Relaxed structures: Cd2ZnS2Se

In Cd2ZnS2Se, every Zn atom was replaced by Be, Mg or Hg. Each began in the structure of Cd2ZnS2Se, and the atoms and the lattice relaxed within its symmetry.

Cd2MgS2Se (Imm2), relaxed in PBE (VASP):
{"group": "Imm2", "cell": {"a": 4.207, "b": 4.218, "c": 17.759}, "sites": [["Cd", "2a", 0, 0, 0.6638], ["Cd", "2a", 0, 0, 0.9973], ["Mg", "2a", 0, 0, 0.3394], ["S", "2b", 0, 0.5, 0.5804], ["S", "2b", 0, 0.5, 0.9137], ["Se", "2b", 0, 0.5, 0.2556]]}

Cd2HgS2Se (Imm2), relaxed in PBE (VASP):
{"group": "Imm2", "cell": {"a": 4.277, "b": 4.28, "c": 18.093}, "sites": [["Cd", "2b", 0, 0.5, 0.3396], ["Cd", "2b", 0, 0.5, 0.9994], ["Hg", "2b", 0, 0.5, 0.6612], ["S", "2a", 0, 0, 0.5789], ["S", "2a", 0, 0, 0.9195], ["Se", "2a", 0, 0, 0.2514]]}
